Tetragonal RbBe4As3 from first principles

This crystal was derived from KBe4As3 (P4/mmm) by replacing K by Rb.

Method
We optimised the atoms and lattice with plane-wave r2SCAN in VASP, keeping the symmetry. We then ran G0W0@HSE06 (VASP) on the result.

Computing times, on virtual CPUs of a shared AMD EPYC server
Method | k-points | One run
r2SCAN (VASP) | 7×7×3 | not given
SCAN (GPAW) | 7×7×3 | 2.4 min on 2 CPUs
HSE06 (VASP) | 4×4×2 | not given
PBEsol0 (VASP) | 4×4×2 | not given
G0W0@HSE06 (VASP) | 4×4×2 | not given
evGW@r2SCAN (VASP) | 4×4×2 | not given
One run is the wall time to compute the 8-atom cell from scratch, at fixed geometry with those k-points, plus any analysis of its bands, orbitals and charges, which differs between methods.

The G0W0@HSE06 gap is rough, as its basis and k-mesh aren't fully converged. For the thermal conductivity, force constants were fitted to randomly displaced supercells, with k-meshes of their own, for the phonons' Boltzmann equation with three-phonon, four-phonon and isotope scattering. The crystal is perfect, ordered and at its 0 K volume, and conduction and scattering by electrons are left out. With r2SCAN or PBEsol, half of about 90 measured crystals came within a fifth and nine in ten within a factor of 2, not counting the softest and most anharmonic, for which no value is given. Heat that tunnels between modes is added, by Wigner's formula. Where no program gave Born charges under r2SCAN, PBEsol's were used, which in eleven tests changed a value by up to 4%. A learned potential lacks long-range dipole forces, and is typically 10 to 25% from DFT.

Properties
Band gap (eV): r2SCAN gives 0.86, G0W0@HSE06 gives 1.33
Formation energy (eV/atom): r2SCAN gives −0.358
Volume per atom (Å³): r2SCAN gives 18.06
Mean lattice thermal conductivity at 300 K (W/(m K)): r2SCAN gives 5.36

In r2SCAN the gap is indirect; the valence edge is mainly As p; the conduction edge is mainly Be p and As s. evGW@r2SCAN tends to overestimate gaps. The self-consistent evGW@r2SCAN in the program VASP gives a band gap of 1.34 eV. PBEsol in the program VASP disagrees on the band gap, giving 0.36 eV. LDA in the program GPAW disagrees on the band gap, giving 0.41 eV.

Stability
At 0 K, r2SCAN finds no imaginary vibration at the zone centre.

Structure
data_RbBe4As3
_symmetry_space_group_name_H-M 'P4/mmm'
_symmetry_Int_Tables_number 123
_cell_length_a 3.786
_cell_length_b 3.786
_cell_length_c 10.08
_cell_angle_alpha 90
_cell_angle_beta 90
_cell_angle_gamma 90
loop_
_atom_site_label
_atom_site_fract_x
_atom_site_fract_y
_atom_site_fract_z
Be1 0 0.5 0.3541
Rb1 0 0 0
As1 0 0 0.5
As2 0.5 0.5 0.2328